Crystal record: InZnGaAl2 (I4mm)

InZnGaAl2 was built from MgZnGaAl2 (I4mm) by replacing Mg by In.

The geometry is from r2SCAN (our DFT code, 500 eV cutoff) under symmetry constraints. Values from PBEsol (our DFT code) follow a separate relaxation.

Computing times, on virtual CPUs of a shared Intel Xeon server
Method | k-points | One run
r2SCAN (our DFT code) | 9×9×9 | 78 s on 1 CPU
PBEsol (our DFT code) | 9×9×9 | 56 s on 1 CPU
SCAN (GPAW) | 9×9×9 | not given
r2SCAN-L (VASP) | 9×9×9 | not given
HSE06 (our DFT code) | 7×7×7 | 2.4 min on 2 CPUs
One run is the wall time to compute the 5-atom cell from scratch, at fixed geometry with those k-points, plus any analysis of its bands, orbitals and charges, which differs between methods.

The plasma energy is the unscreened one, from the bands' slopes on the Fermi surface, which was sampled on a fine grid of its own, and not on the k-mesh. It is not the plasmon's energy, which is shifted by transitions between bands. Among metals that have been measured, Drude fits to optical data mostly come within 10% of such values for simple and noble metals. They are up to about 40% lower for transition metals and their compounds, and lower still for strongly correlated ones. The mean over directions is a root mean square. The resistivity is only the part that phonons cause in a perfect, ordered crystal, by the Boltzmann equation with harmonic phonons and no thermal expansion. In tests, half of 74 compounds measured 1.1 to 2 times r2SCAN's value, or 1.2 to 2.1 times PBEsol's, in part from their defects. A quarter measured more, carbides often several times as much, and a few about a third less than was computed. The mean over directions is the inverse of the mean conductivity, and is near a polycrystal's value.

data_InZnGaAl2
_symmetry_space_group_name_H-M 'I4mm'
_symmetry_Int_Tables_number 107
_cell_length_a 4.099
_cell_length_b 4.099
_cell_length_c 11.329
_cell_angle_alpha 90
_cell_angle_beta 90
_cell_angle_gamma 90
loop_
_atom_site_label
_atom_site_fract_x
_atom_site_fract_y
_atom_site_fract_z
In1 0 0 0.0021
Al1 0 0.5 0.239
Zn1 0 0 0.5978
Ga1 0 0 0.3834

Property | Method and value
Formation energy (eV/atom) | r2SCAN gives 0.060, PBEsol gives 0.051
Volume per atom (Å³) | r2SCAN gives 19.04, PBEsol gives 18.84
Resistivity from phonons at 300 K (mean over directions), in μΩ cm | r2SCAN gives 13.4, PBEsol gives 13.5
Drude plasma energy (mean over directions), in eV | r2SCAN gives 7.34, PBEsol gives 7.49

It has no band gap in r2SCAN. It has none in HSE06 either.

At 0 K, r2SCAN finds no imaginary vibration in a supercell of 320 atoms. In r2SCAN it is unstable against its elements.